Computed properties of Al4InGaP4As2 (Cm)

This crystal was modelled from In5GaP4As2 (Cm; itself made from InP by substitution) by replacing 80% of the In by Al in an ordered pattern.

We optimised the atoms and lattice with plane-wave HSE06 in VASP, keeping the symmetry. For comparison we relaxed it with r2SCAN (VASP) and the machine-learned potential MACE-MPA-0.

Computing times, on virtual CPUs of a shared Intel Xeon server
Method | k-points | One run
HSE06 (VASP) | 3×2×3 | 3.4 min on 8 CPUs
r2SCAN (VASP) | 6×4×6 | 2.5 min on 4 CPUs
LAK (VASP) | 6×4×6 | 6.7 min on 2 CPUs
MVS (VASP) | 6×4×6 | 3.6 min on 2 CPUs
MACE-MPA-0 | n/a | under 1 s on 1 CPU
One run is the wall time to compute the 12-atom cell from scratch, at fixed geometry with those k-points, plus any analysis of its bands, orbitals and charges, which differs between methods. Semilocal runs correct the energies, forces and stresses of HSE06 (VASP) for a coarse k-mesh, and a single run's time leaves them out.

The formation energy's elemental references include orthorhombic P. The HSE06 k-mesh is coarse, which can put its gap about 0.1 eV off.

The crystal is monoclinic (Cm). Its primitive cell in extended XYZ format, in Å:
12
Lattice="0 3.9643 0 -2.2927 0 6.4731 8.0131 -1.9821 6.4691" pbc="T T T"
P 4.649 0 8.814
P 5.773 1.982 5.788
P 2.942 0 3.457
P 0.381 1.982 1.341
Ga 6.87 0 9.647
As 1.92 1.982 6.76
As -0.792 0 4.582
Al -0.003 0 0.059
Al 2.605 1.982 2.168
Al 4.248 1.982 7.568
Al 1.533 0 5.364
In 3.054 0 10.779

Band gap (eV): HSE06 gives 2.18, r2SCAN gives 1.79
Formation energy (eV/atom): HSE06 gives −0.593, r2SCAN gives −0.606, MACE-MPA-0 gives −0.483
Volume per atom (Å³): HSE06 gives 22.04, r2SCAN gives 22.03, MACE-MPA-0 gives 22.46
Bulk modulus (GPa): MACE-MPA-0 gives 85
Harmonic-mean electron mass (m_e): r2SCAN gives 0.336
Harmonic-mean hole mass (m_e): r2SCAN gives 0.30

In HSE06 the gap is indirect; the valence edge is mainly P p and As p.

At 0 K, MACE-MPA-0 finds no imaginary vibration in a supercell of 48 atoms. Its HSE06 energy of mixing from In5GaP4As2 and Al5GaP4As2 in the Cm structure is +5 meV/atom.